Relaxed structures: Ta4FeP

One point defect at a time was put into Ta4FeP: Fe vacancy; P-on-Fe antisite; Fe-on-Ta antisite. The perfect cell has 24 atoms. Its lattice was held, and the atoms relaxed.

A neutral Fe vacancy in Ta4FeP (P4/mcc), 24-atom cell, relaxed in r2SCAN:
{"group": "I422", "cell": {"a": 8.595, "c": 10.128}, "sites": [["Fe", "2b", 0, 0, 0.5], ["Fe", "4e", 0, 0, 0.2487], ["P", "4c", 0, 0.5, 0], ["P", "4d", 0, 0.5, 0.25], ["Ta", "16k", 0.0822, 0.238, 0.129], ["Ta", "16k", 0.0894, 0.2464, 0.6206]]}

A neutral Fe vacancy in Ta4FeP (P4/mcc), 24-atom cell, relaxed in PBEsol:
{"group": "I422", "cell": {"a": 8.562, "c": 10.039}, "sites": [["Fe", "2b", 0, 0, 0.5], ["Fe", "4e", 0, 0, 0.2498], ["P", "4c", 0, 0.5, 0], ["P", "4d", 0, 0.5, 0.25], ["Ta", "16k", 0.0822, 0.2383, 0.1282], ["Ta", "16k", 0.0899, 0.2471, 0.6208]]}

A neutral Fe vacancy in Ta4FeP (P4/mcc), 24-atom cell, relaxed in r2SCAN+rVV10:
{"group": "I422", "cell": {"a": 8.573, "c": 10.1}, "sites": [["Fe", "2b", 0, 0, 0.5], ["Fe", "4e", 0, 0, 0.2487], ["P", "4c", 0, 0.5, 0], ["P", "4d", 0, 0.5, 0.25], ["Ta", "16k", 0.0823, 0.2381, 0.1288], ["Ta", "16k", 0.0895, 0.2464, 0.6207]]}

A neutral P-on-Fe antisite in Ta4FeP (P4/mcc), 24-atom cell, relaxed in r2SCAN:
{"group": "I422", "cell": {"a": 8.595, "c": 10.128}, "sites": [["Fe", "2b", 0, 0, 0.5], ["Fe", "4e", 0, 0, 0.2498], ["P", "2a", 0, 0, 0], ["P", "4c", 0, 0.5, 0], ["P", "4d", 0, 0.5, 0.25], ["Ta", "16k", 0.0858, 0.2467, 0.1265], ["Ta", "16k", 0.0875, 0.2441, 0.6244]]}

A neutral P-on-Fe antisite in Ta4FeP (P4/mcc), 24-atom cell, relaxed in PBEsol:
{"group": "I422", "cell": {"a": 8.562, "c": 10.039}, "sites": [["Fe", "2b", 0, 0, 0.5], ["Fe", "4e", 0, 0, 0.2508], ["P", "2a", 0, 0, 0], ["P", "4c", 0, 0.5, 0], ["P", "4d", 0, 0.5, 0.25], ["Ta", "16k", 0.0859, 0.2466, 0.1266], ["Ta", "16k", 0.0877, 0.2455, 0.6241]]}

A neutral P-on-Fe antisite in Ta4FeP (P4/mcc), 24-atom cell, relaxed in r2SCAN+rVV10:
{"group": "I422", "cell": {"a": 8.573, "c": 10.1}, "sites": [["Fe", "2b", 0, 0, 0.5], ["Fe", "4e", 0, 0, 0.2498], ["P", "2a", 0, 0, 0], ["P", "4c", 0, 0.5, 0], ["P", "4d", 0, 0.5, 0.25], ["Ta", "16k", 0.0859, 0.2468, 0.1265], ["Ta", "16k", 0.0876, 0.2442, 0.6244]]}

A neutral Fe-on-Ta antisite in Ta4FeP (P4/mcc), 24-atom cell, spin-polarized, relaxed in r2SCAN (doubtful):
24
Lattice="-6.0772 0 5.0641 6.0772 0 5.0641 0 6.0772 -5.0641" pbc="T T T"
Ta 0.964 4.066 -2.553
Ta -1.989 5.13 -2.528
Fe -0.014 6.054 -1.267
Fe 0.95 2.018 0
Ta -0.876 4.011 0
Ta -4.063 5.133 0
Ta 2.025 5.118 0
Fe 0.007 0.023 1.243
P -3.028 3.044 1.263
P 3.015 3.037 1.261
Fe -0.014 6.054 1.267
Ta 1.969 0.97 2.473
Ta -0.962 2.025 2.529
Ta -1.989 5.13 2.528
Ta 0.964 4.066 2.553
P -3.062 3.037 3.804
P 3.05 3.044 3.801
Ta -1.979 0.95 5.064
Ta 4.029 0.962 5.064
Ta 0.959 1.981 5.064
Ta -0.969 4.052 5.064
Ta -0.962 2.025 7.599
Ta 1.969 0.97 7.656
Fe 0.007 0.023 8.885

A neutral Fe-on-Ta antisite in Ta4FeP (P4/mcc), 24-atom cell, spin-polarized, relaxed in PBEsol:
24
Lattice="-6.0541 0 5.0194 6.0541 0 5.0194 0 6.0541 -5.0194" pbc="T T T"
Ta 0.949 4.06 -2.542
Ta -1.98 5.104 -2.499
Fe -0.02 6.024 -1.253
Fe 1.053 2.014 0
Ta -0.833 3.933 0
Ta -4.044 5.11 0
Ta 2.013 5.087 0
Fe 0.017 0.06 1.22
P 2.974 3.012 1.231
P -3.017 3.035 1.251
Fe -0.02 6.024 1.253
Ta 1.959 0.976 2.448
Ta -0.975 2.02 2.513
Ta 0.949 4.06 2.542
Ta -1.98 5.104 2.499
P -3.08 3.012 3.789
P 3.037 3.035 3.768
Ta -1.977 0.939 5.019
Ta 4.003 0.957 5.019
Ta 0.954 1.987 5.019
Ta -0.985 4.038 5.019
Ta -0.975 2.02 7.525
Ta 1.959 0.976 7.59
Fe 0.017 0.06 8.819

A neutral Fe-on-Ta antisite in Ta4FeP (P4/mcc), 24-atom cell, spin-polarized, relaxed in r2SCAN+rVV10:
24
Lattice="-6.0623 0 5.0501 6.0623 0 5.0501 0 6.0623 -5.0501" pbc="T T T"
Ta 0.961 4.056 -2.546
Ta -1.985 5.118 -2.521
Fe -0.014 6.04 -1.263
Fe 0.95 2.012 0
Ta -0.872 3.997 0
Ta -4.052 5.12 0
Ta 2.02 5.106 0
Fe 0.007 0.025 1.24
P -3.02 3.037 1.26
P 3.006 3.029 1.256
Fe -0.014 6.04 1.263
Ta 1.966 0.968 2.467
Ta -0.96 2.021 2.522
Ta 0.961 4.056 2.546
Ta -1.985 5.118 2.521
P -3.057 3.029 3.795
P 3.042 3.037 3.791
Ta -1.976 0.948 5.05
Ta 4.019 0.96 5.05
Ta 0.957 1.978 5.05
Ta -0.967 4.042 5.05
Ta 1.966 0.968 7.634
Ta -0.96 2.021 7.578
Fe 0.007 0.025 8.861
